Relaxed structures from a DFT study of interstitial W in BN (F-43m)

They can include metastable forms and reference structures, such as a clean host or a free molecule. Learned potentials proposed many of the starting structures, and made any amorphous part.

A periodic cell (B140N140W), relaxed in r2SCAN with forces of up to 0.11 eV/Å left:
281
Lattice="0 -10.829 -7.2194 10.829 7.2194 0 7.2194 0 10.829" pbc="T T T"
B 10.807 -3.622 -7.202
N 0.859 -9.94 -6.281
N 2.653 -8.142 -6.27
N 9.914 -4.519 -6.304
B 3.592 -9.048 -5.392
B 1.782 -7.228 -5.396
B 5.407 -7.228 -5.419
B 7.213 -5.414 -5.409
B 9.014 -3.611 -5.407
B 10.806 -1.809 -5.395
N 2.693 -9.937 -4.498
N 0.883 -8.123 -4.497
N 4.5 -8.129 -4.516
N 2.699 -6.319 -4.511
N 6.302 -6.317 -4.52
N 4.505 -4.513 -4.514
N 8.112 -4.51 -4.51
N 6.312 -2.705 -4.504
N 9.912 -2.709 -4.502
B 1.795 -9.021 -3.606
B 3.601 -7.22 -3.614
B 7.196 -7.221 -3.628
B 1.802 -5.417 -3.609
B 5.402 -5.414 -3.615
B 9.012 -5.41 -3.618
B 3.602 -3.612 -3.607
B 7.211 -3.608 -3.606
B 10.819 -3.604 -3.611
B 5.411 -1.804 -3.596
B 9.02 -1.81 -3.603
B 10.822 -0.002 -3.602
N 2.703 -8.119 -2.709
N 6.294 -8.122 -2.728
N 4.502 -6.316 -2.713
N 8.088 -6.311 -2.736
N 2.7 -4.515 -2.704
N 6.303 -4.508 -2.711
N 9.916 -4.499 -2.719
N 4.501 -2.711 -2.698
N 8.117 -2.71 -2.703
N 11.725 -2.698 -2.713
N 6.327 -0.921 -2.694
N 9.921 -0.904 -2.701
N 8.13 0.898 -2.71
N 11.727 0.902 -2.704
B 8.957 -7.222 -1.864
B 3.61 -9.019 -1.812
B 5.401 -7.217 -1.817
B 3.602 -5.415 -1.806
B 7.196 -5.405 -1.815
B 10.831 -5.384 -1.834
B 1.793 -3.622 -1.798
B 5.403 -3.609 -1.801
B 9.016 -3.6 -1.808
B 12.636 -3.591 -1.824
B 3.591 -1.833 -1.777
B 7.219 -1.814 -1.796
B 10.826 -1.802 -1.804
B 9.024 -0.005 -1.8
B 12.631 0 -1.805
B 7.245 1.809 -1.809
B 10.825 1.8 -1.802
B 5.423 -0.073 -1.75
N 8.056 -8.123 -0.955
N 9.825 -6.23 -0.991
N 4.511 -8.117 -0.909
N 2.703 -6.318 -0.902
N 6.298 -6.308 -0.915
N 4.501 -4.513 -0.901
N 8.093 -4.486 -0.91
N 11.734 -4.481 -0.934
N 2.689 -2.728 -0.885
N 6.308 -2.711 -0.894
N 9.923 -2.703 -0.904
N 13.542 -2.695 -0.913
N 0.86 -0.939 -0.883
N 8.122 -0.907 -0.897
N 11.73 -0.902 -0.902
N 6.323 0.895 -0.894
N 9.924 0.899 -0.899
N 8.128 2.708 -0.897
N 11.723 2.699 -0.896
N 9.917 4.501 -0.894
N 4.504 -0.974 -0.832
B 5.419 -9.015 -0.008
B 3.609 -7.22 -0.004
B 7.187 -7.205 -0.015
B 5.404 -5.409 -0.004
B 8.961 -5.355 0.001
B 12.68 -5.324 -0.049
B 3.6 -3.622 0.012
B 7.204 -3.597 0
B 10.831 -3.601 -0.01
B 14.469 -3.576 -0.01
B 1.782 -1.832 0.019
B 5.408 -1.837 0.034
B 9.023 -1.805 0.003
B 12.637 -1.803 -0.006
B 7.223 -0.007 0.007
B 10.828 -0.003 0.001
B 9.025 1.799 0.007
B 12.629 1.798 0.003
B 7.239 3.603 0.025
B 10.821 3.597 0.009
B 9.026 5.412 0.011
B 3.587 -0.087 0.089
B 5.424 1.752 0.075
N 6.314 -8.115 0.898
N 4.512 -6.318 0.897
N 8.06 -6.266 0.901
N 2.702 -4.523 0.909
N 6.302 -4.499 0.9
N 9.926 -4.503 0.896
N 13.594 -4.449 0.888
N 4.505 -2.729 0.926
N 8.123 -2.707 0.904
N 11.736 -2.707 0.897
N 15.36 -2.687 0.898
N 2.682 -0.949 0.949
N 6.321 -0.917 0.917
N 9.928 -0.906 0.902
N 13.539 -0.904 0.898
N 8.125 0.896 0.908
N 11.731 0.897 0.905
N 6.329 2.696 0.923
N 9.924 2.7 0.911
N 8.129 4.509 0.918
N 11.718 4.496 0.916
N 11.912 -6.058 0.966
N 4.509 0.834 0.975
B 7.204 -9.026 1.812
B 5.415 -7.216 1.801
B 8.922 -7.193 1.826
B 3.614 -5.422 1.801
B 7.196 -5.39 1.801
B 10.868 -5.365 1.823
B 5.416 -3.614 1.808
B 9.027 -3.605 1.806
B 12.652 -3.589 1.805
B 16.258 -3.593 1.805
B 3.604 -1.832 1.831
B 7.227 -1.808 1.81
B 10.832 -1.809 1.801
B 14.447 -1.798 1.802
B 1.785 -0.011 1.826
B 5.415 -0.033 1.84
B 9.027 -0.005 1.807
B 12.636 -0.008 1.8
B 7.224 1.796 1.816
B 10.828 1.797 1.809
B 9.024 3.605 1.815
B 12.63 3.598 1.813
B 10.82 5.408 1.813
N 6.312 -9.924 2.717
N 8.082 -8.125 2.735
N 6.315 -6.313 2.703
N 9.937 -6.341 2.692
N 4.528 -4.519 2.695
N 8.129 -4.511 2.704
N 11.741 -4.474 2.741
N 15.367 -4.486 2.715
N 6.328 -2.711 2.708
N 9.931 -2.705 2.71
N 13.545 -2.699 2.709
N 4.514 -0.926 2.728
N 8.129 -0.904 2.711
N 11.735 -0.915 2.699
N 15.345 -0.902 2.705
N 6.321 0.893 2.717
N 9.928 0.896 2.708
N 13.544 0.892 2.699
N 8.121 2.702 2.712
N 11.731 2.7 2.712
N 9.921 4.51 2.712
N 13.535 4.5 2.714
N 11.719 6.316 2.712
B 10.793 -7.288 3.648
B 7.203 -7.22 3.622
B 5.432 -5.416 3.594
B 9.033 -5.423 3.604
B 12.635 -5.395 3.633
B 7.235 -3.609 3.605
B 10.834 -3.594 3.626
B 14.442 -3.6 3.616
B 5.428 -1.811 3.613
B 9.03 -1.804 3.613
B 12.637 -1.807 3.61
B 16.24 -1.804 3.616
B 3.609 -0.005 3.611
B 7.227 -0.003 3.613
B 10.834 -0.018 3.598
B 14.446 -0.006 3.602
B 5.404 1.801 3.6
B 9.024 1.799 3.61
B 12.65 1.795 3.593
B 10.828 3.613 3.607
B 14.467 3.605 3.587
B 12.633 5.425 3.6
B 8.96 -9.043 3.663
N 8.119 -6.32 4.513
N 11.727 -6.334 4.505
N 6.337 -4.512 4.497
N 9.928 -4.516 4.511
N 13.536 -4.502 4.526
N 4.534 -2.705 4.5
N 8.132 -2.707 4.512
N 11.731 -2.695 4.527
N 15.339 -2.706 4.519
N 6.328 -0.902 4.511
N 9.931 -0.901 4.519
N 13.541 -0.914 4.508
N 17.135 -0.904 4.523
N 4.509 0.904 4.505
N 8.125 0.901 4.513
N 11.74 0.865 4.479
N 15.369 0.895 4.489
N 9.923 2.709 4.507
N 13.59 2.711 4.456
N 11.731 4.539 4.487
N 13.54 6.326 4.502
B 12.678 3.654 5.328
B 7.226 -5.415 5.409
B 10.824 -5.423 5.41
B 5.449 -3.604 5.389
B 9.027 -3.613 5.415
B 12.63 -3.602 5.425
B 7.232 -1.802 5.411
B 10.828 -1.798 5.43
B 14.439 -1.809 5.42
B 5.42 0.005 5.405
B 9.034 0.004 5.425
B 12.636 -0.025 5.401
B 16.248 -0.006 5.417
B 7.189 1.805 5.387
B 10.866 1.783 5.37
B 14.504 1.806 5.353
B 14.461 5.434 5.392
N 11.909 2.641 6.062
N 8.122 -4.516 6.316
N 6.333 -2.702 6.309
N 9.922 -2.711 6.322
N 8.124 -0.904 6.32
N 11.729 -0.896 6.342
N 15.349 -0.914 6.323
N 13.619 0.841 6.262
N 6.312 0.904 6.307
N 9.937 0.915 6.344
N 17.15 0.9 6.316
N 15.393 2.719 6.274
N 13.57 4.551 6.276
N 15.359 6.333 6.303
B 12.898 1.922 6.869
B 7.218 -3.616 7.217
B 9.003 -1.827 7.23
B 7.208 -0.008 7.217
B 14.459 -0.023 7.229
B 8.921 1.784 7.194
B 16.257 1.805 7.209
B 10.312 3.675 7.152
B 14.533 3.675 7.152
B 16.27 5.436 7.207
B 10.793 -0.039 7.294
N 9.589 2.812 8.017
N 13.72 2.793 8.036
N 8.103 -2.726 8.128
N 9.872 -0.952 8.146
N 6.32 -0.899 8.121
N 8.084 0.878 8.127
W 11.639 2.709 8.122
N 17.144 2.703 8.121
N 15.389 4.553 8.107
N 11.596 0.662 8.362
B 12.9 3.964 8.906
B 7.201 -1.823 9.032
B 8.96 -0.053 9.048
B 16.251 3.613 9.023
B 14.503 5.479 9.019
B 10.881 1.414 9.419
N 9.774 0.791 10.041
N 13.62 4.571 9.988
N 11.597 2.471 10.17

A periodic cell (B140N140W, charge -2), relaxed in r2SCAN with forces of up to 0.12 eV/Å left:
281
Lattice="0 -10.829 -7.2194 10.829 7.2194 0 7.2194 0 10.829" pbc="T T T"
N 0.912 -9.936 -6.332
N 2.712 -8.142 -6.336
N 9.929 -4.514 -6.325
B 3.62 -9.019 -5.406
B 1.805 -7.255 -5.439
B 5.427 -7.226 -5.413
B 7.228 -5.415 -5.41
B 9.037 -3.615 -5.421
B 10.838 -1.825 -5.429
N 2.702 -6.38 -4.558
N 4.592 -4.613 -4.573
N 2.712 -9.894 -4.487
N 0.897 -8.139 -4.522
N 4.525 -8.117 -4.508
N 6.346 -6.337 -4.508
N 8.13 -4.514 -4.511
N 6.322 -2.716 -4.495
N 9.929 -2.714 -4.516
B 1.809 -9.02 -3.608
B 3.622 -7.238 -3.611
B 7.237 -7.226 -3.604
B 1.785 -5.507 -3.621
B 5.473 -5.479 -3.591
B 9.035 -5.414 -3.612
B 3.67 -4.109 -3.635
B 7.231 -3.621 -3.601
B 10.84 -3.613 -3.619
B 5.451 -1.789 -3.553
B 9.025 -1.816 -3.61
B 10.816 -0.024 -3.617
N 2.803 -4.847 -2.781
N 2.704 -8.116 -2.699
N 6.332 -8.123 -2.703
N 4.566 -6.377 -2.691
N 8.138 -6.32 -2.703
N 6.355 -4.544 -2.694
N 9.934 -4.512 -2.705
W 2.687 -2.779 -2.7
N 8.129 -2.716 -2.699
N 11.729 -2.705 -2.705
N 6.361 -0.873 -2.69
N 9.917 -0.919 -2.707
N 8.118 0.895 -2.706
N 11.698 0.856 -2.712
N 4.756 -2.621 -2.497
B 3.605 -9.013 -1.801
B 5.438 -7.241 -1.794
B 3.635 -5.508 -1.766
B 7.245 -5.43 -1.792
B 10.837 -5.414 -1.808
B 9.033 -3.616 -1.798
B 12.632 -3.604 -1.81
B 7.242 -1.807 -1.779
B 10.826 -1.811 -1.802
B 5.459 0.043 -1.785
B 9.014 -0.015 -1.798
B 12.626 -0.008 -1.796
B 7.229 1.813 -1.8
B 10.785 1.755 -1.805
B 5.501 -3.638 -1.741
B 1.183 -3.373 -1.482
B 3.968 -1.879 -1.45
N 0.871 -0.904 -0.976
N 4.507 -8.118 -0.892
N 8.125 -8.109 -0.908
N 2.704 -6.35 -0.869
N 6.339 -6.33 -0.89
N 9.937 -6.317 -0.901
N 4.557 -4.554 -0.872
N 8.144 -4.522 -0.887
N 11.733 -4.508 -0.902
N 9.93 -2.712 -0.892
N 13.528 -2.699 -0.902
N 8.131 -0.908 -0.883
N 11.723 -0.909 -0.894
N 6.349 0.931 -0.89
N 9.895 0.87 -0.894
N 11.617 2.585 -0.85
N 8.111 2.707 -0.896
N 9.826 4.527 -0.878
N 6.394 -2.719 -0.835
N 4.626 -0.782 -0.811
N 3.02 -2.618 -0.66
B 1.556 -2.207 -0.372
B 5.398 -9.008 0.001
B 3.605 -7.226 0.019
B 7.226 -7.219 0.006
B 5.437 -5.431 0.019
B 9.038 -5.422 0.008
B 12.635 -5.412 -0.004
B 7.258 -3.617 0.039
B 10.833 -3.612 0.007
B 14.428 -3.599 -0.005
B 9.033 -1.809 0.018
B 12.629 -1.803 0.006
B 0.026 -0.021 -0.021
B 7.234 0.009 0.017
B 10.822 -0.005 0.01
B 5.429 1.819 0.013
B 9.012 1.802 0.01
B 12.621 1.796 0.006
B 7.222 3.617 0.005
B 10.785 3.607 0.025
B 8.995 5.419 0.008
B 3.685 -3.64 0.085
B 5.487 -1.796 0.08
B 3.613 0.017 0.062
N 6.308 -8.111 0.904
N 4.516 -6.325 0.918
N 8.134 -6.323 0.909
N 11.738 -6.316 0.902
N 2.711 -4.527 0.922
N 6.344 -4.524 0.928
N 9.936 -4.515 0.912
N 13.532 -4.507 0.9
N 8.149 -2.711 0.935
N 11.731 -2.707 0.909
N 15.32 -2.69 0.901
N 6.357 -0.886 0.945
N 9.929 -0.905 0.916
N 13.531 -0.906 0.914
N 4.546 0.949 0.925
N 8.122 0.906 0.914
N 11.725 0.893 0.917
N 6.33 2.72 0.907
N 9.882 2.699 0.925
N 8.108 4.52 0.915
N 11.697 4.477 0.935
N 4.592 -2.712 0.981
N 2.804 -0.804 0.994
B 7.207 -9.015 1.797
B 5.413 -7.219 1.811
B 9.03 -7.227 1.806
B 7.231 -5.423 1.816
B 10.836 -5.418 1.809
B 5.444 -3.605 1.842
B 9.039 -3.612 1.825
B 12.635 -3.608 1.807
B 16.218 -3.59 1.797
B 3.612 -1.758 1.801
B 7.24 -1.799 1.832
B 10.833 -1.803 1.816
B 14.432 -1.8 1.808
B 1.852 -0.012 1.786
B 5.422 0.021 1.825
B 9.029 0.01 1.811
B 12.631 0 1.811
B 7.225 1.815 1.811
B 10.821 1.815 1.803
B 14.437 1.8 1.815
B 9.016 3.617 1.812
B 12.632 3.622 1.8
B 10.849 5.417 1.795
N 6.311 -9.925 2.699
N 8.122 -8.124 2.701
N 6.32 -6.323 2.713
N 9.934 -6.321 2.708
N 4.518 -4.518 2.719
N 8.13 -4.517 2.717
N 11.737 -4.514 2.71
N 15.323 -4.498 2.706
N 6.334 -2.704 2.726
N 9.936 -2.705 2.722
N 13.536 -2.704 2.708
N 4.535 -0.882 2.734
N 8.13 -0.887 2.715
N 11.737 -0.9 2.709
N 15.34 -0.904 2.711
N 6.326 0.921 2.716
N 9.93 0.921 2.699
N 13.538 0.897 2.714
N 8.124 2.717 2.711
N 11.731 2.708 2.709
N 9.927 4.519 2.707
N 13.538 4.521 2.704
N 11.74 6.322 2.705
B 9.03 -9.049 3.592
B 7.223 -7.227 3.608
B 10.834 -7.24 3.597
B 5.415 -5.419 3.614
B 9.027 -5.418 3.615
B 12.641 -5.417 3.606
B 7.213 -3.604 3.609
B 10.839 -3.609 3.62
B 14.439 -3.607 3.607
B 5.409 -1.788 3.607
B 9.025 -1.784 3.606
B 12.643 -1.804 3.61
B 16.247 -1.813 3.607
B 3.611 0.019 3.608
B 7.215 0.018 3.606
B 10.834 0.028 3.589
B 14.44 -0.003 3.613
B 5.42 1.814 3.615
B 9.03 1.828 3.595
B 12.636 1.81 3.607
B 10.834 3.622 3.599
B 14.435 3.621 3.598
B 12.637 5.422 3.594
N 8.123 -6.326 4.507
N 11.74 -6.34 4.491
N 6.313 -4.517 4.51
N 9.933 -4.511 4.516
N 13.546 -4.512 4.51
N 4.5 -2.7 4.501
N 8.082 -2.694 4.478
N 11.751 -2.706 4.506
N 15.342 -2.711 4.514
N 6.293 -0.881 4.496
N 13.543 -0.905 4.515
N 17.147 -0.911 4.507
N 9.937 -0.841 4.458
N 4.508 0.922 4.516
N 8.117 0.942 4.486
N 11.741 0.913 4.506
N 15.342 0.895 4.512
N 9.935 2.727 4.497
N 13.537 2.712 4.506
N 11.736 4.519 4.508
N 13.533 6.329 4.507
B 10.826 -5.473 5.374
B 7.222 -5.417 5.416
B 5.395 -3.606 5.398
B 8.993 -3.555 5.385
B 12.651 -3.608 5.412
B 7.167 -1.788 5.381
B 10.847 -1.761 5.364
B 14.441 -1.811 5.421
B 5.396 0.021 5.407
B 12.643 0.001 5.419
B 16.247 -0.008 5.411
B 9.016 0.071 5.354
B 7.217 1.822 5.41
B 10.837 1.833 5.392
B 14.438 1.806 5.408
B 9.035 3.615 5.411
B 12.638 3.617 5.406
B 14.428 5.425 5.4
N 9.799 -2.487 6.077
N 7.995 -0.803 6.227
N 8.119 -4.513 6.319
N 6.269 -2.703 6.282
N 11.751 -0.893 6.321
N 15.345 -0.909 6.317
N 6.286 0.94 6.306
N 13.546 0.907 6.314
N 17.139 0.891 6.312
N 9.934 0.965 6.266
N 11.742 2.719 6.31
N 15.329 2.705 6.307
N 13.535 4.519 6.31
N 15.319 6.331 6.302
B 9.082 -1.468 6.883
B 7.134 -3.639 7.203
B 7.162 0.047 7.202
B 14.451 0.004 7.226
B 10.851 0.059 7.184
B 9.021 1.822 7.205
B 12.646 1.813 7.216
B 16.223 1.788 7.218
B 10.838 3.609 7.218
B 14.436 3.614 7.212
B 16.215 5.43 7.199
N 9.835 -0.702 7.918
N 6.245 -0.858 8.092
N 8.084 0.943 8.1
N 11.758 0.926 8.119
N 9.934 2.709 8.117
N 13.544 2.714 8.118
N 17.085 2.662 8.114
N 15.325 4.518 8.11
N 7.802 -2.781 8.16
B 7.111 -1.775 8.995
B 9.001 0.012 8.971
B 10.835 1.794 9.023
B 12.64 3.609 9.021
B 16.213 3.609 9.03
B 14.436 5.42 9.02
N 9.931 0.893 9.909
N 11.742 2.706 9.921
N 13.539 4.515 9.924

A periodic cell (B140N140W, charge -1, net moment 1 μB), relaxed in r2SCAN with forces of up to 0.21 eV/Å left:
281
Lattice="0 -10.829 -7.2194 10.829 7.2194 0 7.2194 0 10.829" pbc="T T T"
B 10.804 -3.622 -7.199
N 0.857 -9.941 -6.277
N 2.649 -8.141 -6.267
N 9.913 -4.519 -6.3
B 3.589 -9.045 -5.393
B 1.78 -7.226 -5.398
B 5.405 -7.224 -5.42
B 7.212 -5.411 -5.407
B 9.013 -3.611 -5.404
B 10.804 -1.81 -5.393
N 2.691 -9.937 -4.499
N 0.882 -8.123 -4.496
N 4.499 -8.127 -4.516
N 2.697 -6.317 -4.511
N 6.301 -6.315 -4.52
N 4.503 -4.511 -4.512
N 8.11 -4.508 -4.509
N 6.311 -2.704 -4.504
N 9.911 -2.709 -4.5
B 1.792 -9.025 -3.605
B 3.6 -7.219 -3.615
B 7.198 -7.217 -3.626
B 1.799 -5.415 -3.611
B 5.403 -5.412 -3.614
B 9.011 -5.411 -3.613
B 3.601 -3.609 -3.607
B 7.208 -3.606 -3.604
B 10.815 -3.606 -3.608
B 5.408 -1.801 -3.598
B 9.018 -1.81 -3.601
B 10.821 -0.002 -3.603
N 2.701 -8.119 -2.712
N 6.293 -8.12 -2.729
N 4.499 -6.313 -2.714
N 8.083 -6.311 -2.741
N 2.696 -4.513 -2.705
N 6.3 -4.506 -2.71
N 9.915 -4.497 -2.72
N 4.499 -2.709 -2.699
N 8.114 -2.706 -2.704
N 11.724 -2.701 -2.71
N 6.323 -0.918 -2.695
N 9.922 -0.904 -2.702
N 8.13 0.896 -2.709
N 11.726 0.902 -2.704
B 8.979 -7.214 -1.861
B 3.61 -9.019 -1.815
B 5.403 -7.213 -1.818
B 3.6 -5.413 -1.807
B 7.201 -5.404 -1.812
B 10.821 -5.4 -1.833
B 1.791 -3.619 -1.798
B 5.403 -3.606 -1.801
B 9.011 -3.605 -1.805
B 12.635 -3.597 -1.82
B 3.588 -1.829 -1.778
B 7.216 -1.81 -1.798
B 10.824 -1.805 -1.804
B 5.415 -0.065 -1.753
B 9.024 -0.006 -1.801
B 12.63 -0.001 -1.806
B 7.243 1.811 -1.812
B 10.824 1.799 -1.802
N 8.056 -8.12 -0.956
N 9.818 -6.239 -1.035
N 4.51 -8.117 -0.912
N 2.702 -6.318 -0.904
N 6.294 -6.305 -0.916
N 4.499 -4.511 -0.902
N 8.089 -4.485 -0.907
N 11.735 -4.484 -0.933
N 2.687 -2.727 -0.885
N 6.306 -2.708 -0.896
N 9.923 -2.704 -0.906
N 13.545 -2.693 -0.915
N 0.858 -0.937 -0.882
N 8.121 -0.905 -0.898
N 11.731 -0.903 -0.904
N 6.32 0.897 -0.895
N 9.925 0.897 -0.898
N 8.13 2.707 -0.895
N 11.722 2.698 -0.896
N 9.918 4.503 -0.893
N 4.501 -0.972 -0.833
B 12.693 -5.326 -0.052
B 5.421 -9.013 -0.007
B 3.611 -7.219 -0.006
B 7.189 -7.201 -0.013
B 5.405 -5.407 -0.004
B 9.002 -5.391 0.01
B 3.6 -3.62 0.011
B 7.206 -3.6 -0.004
B 10.831 -3.601 -0.008
B 14.471 -3.574 -0.01
B 1.781 -1.829 0.019
B 5.406 -1.835 0.03
B 9.024 -1.808 0
B 12.639 -1.805 -0.005
B 7.22 -0.004 0.004
B 10.829 -0.006 0.002
B 9.025 1.799 0.007
B 12.63 1.798 0.004
B 7.24 3.605 0.028
B 10.82 3.599 0.009
B 9.026 5.411 0.015
B 10.224 -6.966 0.123
B 3.582 -0.081 0.084
B 5.418 1.758 0.069
N 6.311 -8.116 0.899
N 4.511 -6.318 0.897
N 8.037 -6.27 0.908
N 2.702 -4.522 0.907
N 6.3 -4.496 0.898
N 9.931 -4.484 0.895
N 13.602 -4.442 0.888
N 4.504 -2.726 0.924
N 8.122 -2.704 0.901
N 11.741 -2.704 0.897
N 15.363 -2.686 0.898
N 2.68 -0.945 0.949
N 6.318 -0.913 0.914
N 9.929 -0.907 0.902
N 13.543 -0.903 0.897
N 8.124 0.897 0.907
N 11.732 0.895 0.903
N 6.326 2.698 0.923
N 9.925 2.699 0.91
N 8.129 4.51 0.923
N 11.718 4.496 0.916
N 11.958 -6.059 0.965
N 4.505 0.837 0.974
B 7.202 -9.026 1.814
B 5.416 -7.216 1.802
B 8.924 -7.199 1.822
B 3.616 -5.42 1.8
B 7.19 -5.394 1.798
B 10.854 -5.395 1.789
B 5.416 -3.614 1.804
B 9.032 -3.603 1.801
B 12.653 -3.592 1.805
B 16.257 -3.595 1.807
B 3.604 -1.829 1.828
B 7.225 -1.808 1.805
B 10.835 -1.81 1.801
B 14.449 -1.8 1.803
B 1.78 -0.012 1.828
B 5.413 -0.03 1.836
B 9.028 -0.005 1.805
B 12.639 -0.008 1.8
B 7.223 1.799 1.815
B 10.83 1.797 1.81
B 9.025 3.605 1.816
B 12.631 3.599 1.813
B 10.819 5.407 1.817
N 6.31 -9.927 2.719
N 8.07 -8.127 2.746
N 6.31 -6.314 2.708
N 9.93 -6.343 2.706
N 4.53 -4.518 2.695
N 8.127 -4.511 2.7
N 11.742 -4.479 2.735
N 15.368 -4.489 2.718
N 6.327 -2.71 2.704
N 9.933 -2.702 2.709
N 13.548 -2.699 2.711
N 4.513 -0.922 2.726
N 8.129 -0.905 2.707
N 11.737 -0.912 2.698
N 15.345 -0.903 2.707
N 6.32 0.894 2.716
N 9.93 0.894 2.705
N 13.546 0.892 2.696
N 8.12 2.703 2.71
N 11.734 2.699 2.708
N 9.92 4.51 2.712
N 13.538 4.502 2.709
N 11.718 6.315 2.714
B 10.788 -7.285 3.646
B 7.199 -7.221 3.625
B 5.431 -5.417 3.595
B 9.035 -5.424 3.602
B 12.632 -5.396 3.628
B 7.235 -3.611 3.6
B 10.836 -3.599 3.619
B 14.442 -3.601 3.618
B 5.428 -1.811 3.609
B 9.032 -1.803 3.612
B 12.638 -1.807 3.609
B 16.239 -1.805 3.617
B 3.607 -0.003 3.611
B 7.23 -0.002 3.611
B 10.838 -0.013 3.601
B 14.446 -0.006 3.602
B 5.405 1.804 3.6
B 9.028 1.801 3.611
B 12.652 1.795 3.595
B 10.829 3.611 3.609
B 14.467 3.605 3.584
B 12.633 5.422 3.601
B 8.953 -9.041 3.663
N 8.115 -6.318 4.515
N 11.725 -6.333 4.506
N 6.337 -4.512 4.497
N 9.928 -4.513 4.511
N 13.536 -4.501 4.526
N 4.537 -2.706 4.496
N 8.13 -2.707 4.508
N 11.733 -2.696 4.525
N 15.339 -2.706 4.521
N 6.328 -0.902 4.506
N 9.932 -0.901 4.516
N 13.542 -0.913 4.508
N 17.132 -0.906 4.527
N 4.511 0.904 4.504
N 8.125 0.903 4.51
N 11.742 0.869 4.48
N 15.369 0.894 4.49
N 9.926 2.706 4.501
N 13.595 2.712 4.451
N 11.737 4.538 4.478
N 13.542 6.326 4.5
B 12.673 3.651 5.329
B 7.224 -5.415 5.409
B 10.824 -5.421 5.408
B 5.449 -3.604 5.389
B 9.027 -3.611 5.411
B 12.629 -3.602 5.424
B 7.233 -1.799 5.408
B 10.829 -1.796 5.428
B 14.437 -1.808 5.421
B 5.422 0.006 5.404
B 9.037 0.01 5.424
B 12.637 -0.019 5.402
B 16.248 -0.007 5.418
B 7.195 1.81 5.389
B 10.869 1.802 5.382
B 14.5 1.805 5.354
B 14.463 5.432 5.39
N 11.908 2.654 6.063
N 8.12 -4.513 6.316
N 6.335 -2.701 6.306
N 9.92 -2.71 6.321
N 8.123 -0.902 6.317
N 11.729 -0.894 6.34
N 15.348 -0.914 6.323
N 13.621 0.845 6.262
N 6.31 0.905 6.306
N 9.937 0.916 6.341
N 17.147 0.901 6.317
N 15.396 2.717 6.273
N 13.581 4.551 6.272
N 15.363 6.334 6.302
B 12.896 1.931 6.871
B 7.217 -3.613 7.217
B 9.003 -1.821 7.228
B 7.208 -0.004 7.218
B 14.456 -0.022 7.226
B 8.93 1.792 7.193
B 16.255 1.805 7.211
B 14.532 3.671 7.153
B 16.271 5.436 7.208
B 10.792 -0.03 7.293
N 9.575 2.787 8.035
N 13.723 2.789 8.037
N 8.104 -2.724 8.126
N 9.871 -0.951 8.145
N 6.319 -0.898 8.121
N 8.077 0.877 8.127
W 11.627 2.715 8.107
N 17.145 2.704 8.121
N 15.392 4.552 8.107
N 11.589 0.666 8.363
B 12.912 3.946 8.906
B 7.201 -1.821 9.032
B 8.958 -0.047 9.045
B 16.25 3.613 9.024
B 14.501 5.476 9.02
B 10.871 1.431 9.409
N 9.771 0.794 10.042
N 13.625 4.568 9.992
N 11.592 2.475 10.168
